Relaxed structures: Mo2CoNi

Films of Mo2CoNi with (110) faces were cut to different thicknesses. Each has the bulk's composition, and bare surfaces. Indices refer to the conventional cell of the ordered crystal (Pmmm). On the tetragonal axes of the simpler crystal in which Co and Ni aren't told apart, (110) is of the type {101}. The in-plane lattice was held at the bulk's, and all atoms relaxed.

Mo2CoNi (Pmmm), relaxed in LDA (CP2K):
{"group": "Pmmm", "cell": {"a": 2.596, "b": 3.662, "c": 5.196}, "sites": [["Co", "1c", 0, 0, 0.5], ["Mo", "2t", 0.5, 0.5, 0.2529], ["Ni", "1a", 0, 0, 0]]}

The (110) surface of Mo2CoNi (Pmmm), 4.3 Å film, relaxed in PBE (GPAW):
8
Lattice="5.2803 0 0 0 4.5823 0 0 0 15.1604" pbc="T T F"
Ni 0 3.337 6.238
Co 2.64 3.363 6.294
Mo 1.349 1.048 6.778
Mo 3.932 1.048 6.778
Mo 1.349 3.517 8.383
Mo 3.932 3.517 8.383
Ni 0 1.229 8.922
Co 2.64 1.203 8.866

The (110) surface of Mo2CoNi (Pmmm), 4.3 Å film, relaxed in LDA (CP2K):
8
Lattice="5.1961 0 0 0 4.4889 0 0 0 15.1604" pbc="T T F"
Ni 0 3.274 6.276
Co 2.598 3.297 6.314
Mo 1.323 1.035 6.785
Mo 3.873 1.035 6.785
Mo 1.323 3.438 8.376
Mo 3.873 3.438 8.376
Co 2.598 1.176 8.846
Ni 0 1.199 8.885

The (110) surface of Mo2CoNi (Pmmm), 6.5 Å film, relaxed in PBE (GPAW):
12
Lattice="5.2803 0 0 0 4.5823 0 0 0 17.3208" pbc="T T F"
Ni 0 3.102 6.529
Mo 1.358 0.817 6.553
Mo 3.923 0.817 6.553
Co 2.64 3.118 6.604
Ni 0 1.516 8.66
Co 2.64 1.516 8.66
Mo 1.324 3.807 8.66
Mo 3.956 3.807 8.66
Co 2.64 4.497 10.716
Mo 1.358 2.216 10.768
Mo 3.923 2.216 10.768
Ni 0 4.513 10.792

The (110) surface of Mo2CoNi (Pmmm), 6.5 Å film, relaxed in LDA (CP2K):
12
Lattice="5.1961 0 0 0 4.4889 0 0 0 17.3208" pbc="T T F"
Mo 1.327 0.809 6.587
Mo 3.869 0.809 6.587
Ni 0 3.032 6.591
Co 2.598 3.051 6.639
Ni 0 1.485 8.66
Co 2.598 1.485 8.66
Mo 1.303 3.73 8.66
Mo 3.893 3.73 8.66
Mo 1.327 2.162 10.734
Mo 3.869 2.162 10.734
Ni 0 4.427 10.73
Co 2.598 4.409 10.681

The (110) surface of Mo2CoNi (Pmmm), 8.6 Å film, relaxed in PBE (GPAW):
16
Lattice="5.2803 0 0 0 4.5823 0 0 0 19.4812" pbc="T T F"
Ni 0 3.063 6.544
Mo 1.355 0.781 6.563
Mo 3.925 0.781 6.563
Co 2.64 3.093 6.6
Mo 1.332 3.8 8.612
Mo 3.948 3.8 8.612
Ni 0 1.488 8.686
Co 2.64 1.477 8.674
Ni 0 0.012 10.795
Co 2.64 0.023 10.807
Mo 1.332 2.282 10.87
Mo 3.948 2.282 10.87
Mo 1.355 0.718 12.918
Mo 3.925 0.718 12.918
Ni 0 3.019 12.937
Co 2.64 2.988 12.882

The (110) surface of Mo2CoNi (Pmmm), 8.6 Å film, relaxed in LDA (CP2K):
16
Lattice="5.1961 0 0 0 4.4889 0 0 0 19.4812" pbc="T T F"
Mo 1.328 0.778 6.614
Mo 3.868 0.778 6.614
Ni 0 2.999 6.629
Co 2.598 3.033 6.66
Mo 1.309 3.723 8.642
Mo 3.887 3.723 8.642
Ni 0 1.458 8.703
Co 2.598 1.451 8.692
Ni 0 0.011 10.778
Co 2.598 0.018 10.79
Mo 1.309 2.235 10.839
Mo 3.887 2.235 10.839
Co 2.598 2.924 12.822
Mo 1.328 0.691 12.867
Mo 3.868 0.691 12.867
Ni 0 2.959 12.852
